Computed properties of AgAsO3 (R3m)

This crystal was built from AgNO3 (R3m) by replacing N by As.

The geometry is from PBEsol (GPAW, 850 eV cutoff) under symmetry constraints. Single-point runs followed with G0W0@PBE (VASP) and SCAN (VASP). Values from the machine-learned potential SevenNet-l3i5 follow a separate relaxation.

Computing times, on virtual CPUs of a shared server
Method | k-points | One run
PBEsol (GPAW) | 7×7×7 | 57 s on 2 CPUs
SCAN (VASP) | 7×7×7 | not given
r2SCAN0 (VASP) | 4×4×4 | not given
G0W0@PBE (VASP) | 3×3×3 | not given
SevenNet-l3i5 | n/a | under 1 s on 1 CPU
One run is the wall time to compute the 5-atom cell from scratch, at fixed geometry with those k-points, plus any analysis of its bands, orbitals and charges, which differs between methods.

A machine-learned potential finds that this structure, once disturbed, distorts and gains at least 213 meV per atom. The G0W0@PBE gap is rough, as its k-mesh is coarse.

{"space_group": "R3m (No. 160, hexagonal axes)", "abc_angstrom": [5.658, 5.658, 7.561], "angles": [90, 90, 120], "sites": [["As", "3a", 0, 0, 0.5536], ["O", "9b", 0.164, 0.328, 0.2462], ["Ag", "3a", 0, 0, 0.0093]]}

Ag has 3 O at 2.41 Å; As has 3 O at 1.67 Å.

Property | Method and value
Band gap (eV) | PBEsol gives 0.09, G0W0@PBE gives 1.53, SCAN gives 0.30
Formation energy (eV/atom) | PBEsol gives −0.453, SevenNet-l3i5 gives −0.511
Volume per atom (Å³) | PBEsol gives 13.97, SevenNet-l3i5 gives 15.86
Highest TO phonon at Γ (cm⁻¹) | PBEsol gives 872, SevenNet-l3i5 gives 840

In VASP, PBEsol gives a band gap of 0.00 eV, a formation energy of −0.511 eV/atom and a volume per atom of 13.67 Å³. The hybrid r2SCAN0 in the program VASP disagrees on the band gap, giving 2.54 eV. RPBE in the program VASP has no result, as its relaxation didn't settle in 14 steps.

At 0 K, PBEsol finds it unstable against strain. LDA in the program Quantum ESPRESSO relaxes the crystal into a higher symmetry, or very nearly so.